Tetragonal YCu2AlGa from first principles

This crystal was derived from YCu2Ga2 (I4/mmm) by replacing 50% of the Ga by Al in an ordered pattern.

How was it computed?
The geometry is from PBEsol (VASP, 500 eV cutoff) under symmetry constraints. Values from the machine-learned potential SevenNet-l3i5 and vdW-DF2 (VASP) follow a separate relaxation.

Computing times, on virtual CPUs of a shared Intel Xeon server
Method | k-points | One run
PBEsol (VASP) | 10×10×10 | 3.4 min on 1 CPU
vdW-DF2 (VASP) | 10×10×10 | 3.7 min on 1 CPU
r2SCAN (VASP) | 10×10×10 | 3 min on 4 CPUs
SevenNet-l3i5 | n/a | under 1 s on 1 CPU
One run is the wall time to compute the 5-atom cell from scratch, at fixed geometry with those k-points, plus any analysis of its bands, orbitals and charges, which differs between methods.

vdW-DF2 is the second nonlocal van der Waals functional, made for molecules. The density of states is a broadened average over interpolated bands, and can be 20% or more from the value at the Fermi level itself. The k-mesh alone can make changes of about 3% in the density of states, so its trend here is hardly resolved.

Where are the atoms?
data_YCu2AlGa
_symmetry_space_group_name_H-M 'I4mm'
_symmetry_Int_Tables_number 107
_cell_length_a 4.137
_cell_length_b 4.137
_cell_length_c 9.82
_cell_angle_alpha 90
_cell_angle_beta 90
_cell_angle_gamma 90
loop_
_atom_site_label
_atom_site_fract_x
_atom_site_fract_y
_atom_site_fract_z
Cu1 0 0.5 0.2498
Ga1 0 0 0.6253
Al1 0 0 0.3732
Y1 0 0 0.0018

What does the calculation predict?
Formation energy (eV/atom): PBEsol gives −0.409, SevenNet-l3i5 gives −0.422, vdW-DF2 gives −0.383
Volume per atom (Å³): PBEsol gives 16.80, SevenNet-l3i5 gives 17.40, vdW-DF2 gives 18.64
Bulk modulus (GPa): SevenNet-l3i5 gives 85
Density of states at E_F (states/eV per atom): PBEsol gives 0.52, vdW-DF2 gives 0.55

It has no band gap in PBEsol.

What is known of its stability?
At 0 K, SevenNet-l3i5 finds it unstable, with imaginary vibration in a supercell of 80 atoms (down to 34i cm⁻¹).